Crystal record: Ni2PdZn3 (P4/mmm)

Ni2PdZn3 was modelled from Rh2PdZn3 (P4/mmm) by replacing Rh by Ni.

How was it computed?
The geometry is from r2SCAN (500 eV cutoff) under symmetry constraints. Values from the hybrid HSE06 follow a separate relaxation.

Computing times, on virtual CPUs of a shared AMD EPYC server
Method | k-points | One run
r2SCAN | 12×12×4 | 41 s on 1 CPU
r2SCAN (second run) | 12×12×4 | 62 s on 1 CPU
HSE06 | 10×10×3 | 54 s on 2 CPUs
PBEsol+DMFT (w2dynamics) | 18×18×6 | not given
One run is the wall time to compute the 6-atom cell from scratch, at fixed geometry with those k-points, plus any analysis of its bands, orbitals and charges, which differs between methods. DMFT's k-points and times are for primitive cells, which can have fewer atoms, and one run covers its bands and all the iterations of its loop.

A machine-learned potential finds that this structure, once disturbed, distorts and gains at least 6 meV per atom. The properties listed below are for a state with no moment on Ni. The plasma energy is the unscreened one, from the bands' slopes on the Fermi surface, which was sampled on a fine grid of its own, and not on the k-mesh. It is not the plasmon's energy, which is shifted by transitions between bands. Among metals that have been measured, Drude fits to optical data mostly come within 10% of such values for simple and noble metals. They are up to about 40% lower for transition metals and their compounds, and lower still for strongly correlated ones. The mean over directions is a root mean square. The product ρλ of resistivity and mean free path follows from the Fermi surface alone, which was sampled on a fine grid of its own, and not on the k-mesh. It assumes one mean free path λ for all electrons, and gives neither ρ nor λ by itself. The smaller it is, the less resistivity a thin film's or wire's surfaces add. As a guide to real films it is rough: among metals that have been measured, fits to resistivity against thickness match it for some, and are larger for most, at times tenfold. The mean over directions is a harmonic one, and can be far from the value in any one direction: here the values in the basal plane and along c differ by a factor of up to 2.4. HSE06 tends to make a metal's bands too wide and its moments too large, so a GGA is often nearer to measurement.

Where are the atoms?
data_Ni2PdZn3
_symmetry_space_group_name_H-M 'P4/mmm'
_symmetry_Int_Tables_number 123
_cell_length_a 2.955
_cell_length_b 2.955
_cell_length_c 8.491
_cell_angle_alpha 90
_cell_angle_beta 90
_cell_angle_gamma 90
loop_
_atom_site_label
_atom_site_fract_x
_atom_site_fract_y
_atom_site_fract_z
Zn1 0.5 0.5 0.5
Zn2 0.5 0.5 0.1847
Ni1 0 0 0.3425
Pd1 0 0 0

What is known of its stability?
At 0 K, PBEsol in a DFT program finds it unstable against strain.

What does the calculation predict?
Property | r2SCAN | HSE06
Formation energy (eV/atom) | −0.346 | −0.393
Volume per atom (Å³) | 12.36 | 12.61
Drude plasma energy (mean over directions), in eV | 5.97 | n/a
Resistivity times mean free path, ρλ (mean over directions), in 10⁻¹⁶ Ω m² | 9.75 | n/a

It has no band gap in r2SCAN. It has none in HSE06 either. Dynamical mean-field theory (PBEsol+DMFT in w2dynamics; U = 8.5 eV and J = 0.93 eV on Ni d) describes the paramagnet at 600 K. Such results depend on U and J. The paramagnet is a Fermi liquid. It has a mass enhancement of 1.2 and no large unscreened d moment.